Tetragonal AgIn2Sn from first principles

The starting structure is that of In (I4/mmm), with 1/4 of the In replaced by Ag and 1/4 of the In replaced by Sn in one ordered arrangement.

We optimised the atoms and lattice with plane-wave r2SCAN in our DFT code, keeping the symmetry. For comparison we relaxed it with the hybrid HSE06 (our DFT code), PBEsol (our DFT code) and the machine-learned potential PET-OMat-S.

Computing times, on virtual CPUs of a shared AMD EPYC server
Method | k-points | One run
r2SCAN (our DFT code) | 11×11×4 | 42 s on 1 CPU
r2SCAN (VASP) | 11×11×4 | not given
PBEsol (our DFT code) | 11×11×4 | 25 s on 1 CPU
SCAN (VASP) | 11×11×4 | not given
HSE06 (our DFT code) | 10×10×4 | 62 s on 4 CPUs
PET-OMat-S | n/a | under 1 s on 1 CPU
One run is the wall time to compute the 4-atom cell from scratch, at fixed geometry with those k-points, plus any analysis of its bands, orbitals and charges, which differs between methods.

HSE06 tends to make a metal's bands too wide and its moments too large, so a GGA is often nearer to measurement. The density of states is a broadened average over interpolated bands, and can be 20% or more from the value at the Fermi level itself.

The crystal is tetragonal, P4mm (No. 99), with a = 3.258 Å, c = 8.976 Å. Its sites are Ag 1a (0, 0, 0.504); In 1a (0, 0, 0.994), 1b (1/2, 1/2, 0.719); Sn 1b (1/2, 1/2, 0.282).

Property | r2SCAN | HSE06 | PBEsol | PET-OMat-S
Formation energy (eV/atom) | 0.065 | 0.037 | −0.002 | −0.001
Volume per atom (Å³) | 23.82 | 24.16 | 23.10 | 24.69
Bulk modulus (GPa) | n/a | 47 | 55 | 43
Density of states at E_F (states/eV per atom) | 0.36 | 0.35 | 0.39 | n/a
Shear modulus (GPa) | n/a | 8 | 11 | 5
Debye temperature from elasticity (K) | n/a | 121 | 139 | 97
Highest phonon at Γ (cm⁻¹) | n/a | 111 | 118 | 109

It has no band gap in r2SCAN, and the states at the Fermi level are mainly In p, Sn p and In s. It has none in HSE06 either. r2SCAN-L in the program VASP has no result, as it failed a test of convergence.

At 0 K, PBEsol finds no imaginary vibration at the zone centre. In r2SCAN it is unstable against its elements.